Computed properties of TiPdAu (I4mm)

This crystal was built from TiPtAu (I4mm) by replacing Pt by Pd.

The geometry is from PBEsol (our DFT code, 420 eV cutoff) under symmetry constraints. Single-point runs followed with the hybrid HSE06 (our DFT code). Values from the machine-learned potential MACE-MPA-0 and r2SCAN (GPAW) follow a separate relaxation.

Computing times, on virtual CPUs of a shared AMD EPYC server
Method | k-points | One run
PBEsol (our DFT code) | 11×11×11 | 22 s on 1 CPU
r2SCAN (GPAW) | 11×11×11 | not given
HSE06 (our DFT code) | 9×9×9 | 70 s on 4 CPUs
RPA@r2SCAN (VASP) | n/a | not given
MACE-MPA-0 | n/a | under 1 s on 1 CPU
One run is the wall time to compute the 3-atom cell from scratch, at fixed geometry with those k-points, plus any analysis of its bands, orbitals and charges, which differs between methods. The RPA's time for a cell covers about twenty starts of its program, on the primitive cell and several k-meshes, which count as one run.

The Fermi velocity is from interpolated bands, which at times puts it 10 to 20% too low. HSE06 tends to make a metal's bands too wide and its moments too large, so a GGA is often nearer to measurement. The density of states is a broadened average over interpolated bands, and can be 20% or more from the value at the Fermi level itself.

data_TiPdAu
_symmetry_space_group_name_H-M 'I4mm'
_symmetry_Int_Tables_number 107
_cell_length_a 3.333
_cell_length_b 3.333
_cell_length_c 8.444
_cell_angle_alpha 90
_cell_angle_beta 90
_cell_angle_gamma 90
loop_
_atom_site_label
_atom_site_fract_x
_atom_site_fract_y
_atom_site_fract_z
Ti1 0 0 0.9943
Pd1 0 0 0.6492
Au1 0 0 0.3264

At 0 K, PBEsol finds no imaginary vibration at the zone centre. The RPA's numerical error is about 5 meV per atom in a crystal with a clear gap and 15 in one without, or at times three times that, so it doesn't resolve smaller differences. In RPA@r2SCAN (VASP), at the PBEsol geometry and so with some strain energy, this crystal's formation energy from the elements is −0.619 eV/atom.

Formation energy (eV/atom): PBEsol gives −0.632, MACE-MPA-0 gives −0.599, r2SCAN gives −0.632
Volume per atom (Å³): PBEsol gives 15.63, MACE-MPA-0 gives 16.43, r2SCAN gives 16.09
Bulk modulus (GPa): PBEsol gives 186, MACE-MPA-0 gives 159
Density of states at E_F (states/eV per atom): PBEsol gives 0.52, HSE06 gives 0.33, r2SCAN gives 0.47
Shear modulus (GPa): PBEsol gives 52, MACE-MPA-0 gives 63
Highest phonon at Γ (cm⁻¹): PBEsol gives 218, MACE-MPA-0 gives 204
Mean Fermi velocity (10⁵ m/s): PBEsol gives 3.6, HSE06 gives 5.4, r2SCAN gives 4.0

It has no band gap in PBEsol. It has none in HSE06 either. The force field EAM has no result, as its cell changes shape by over a third as it relaxes.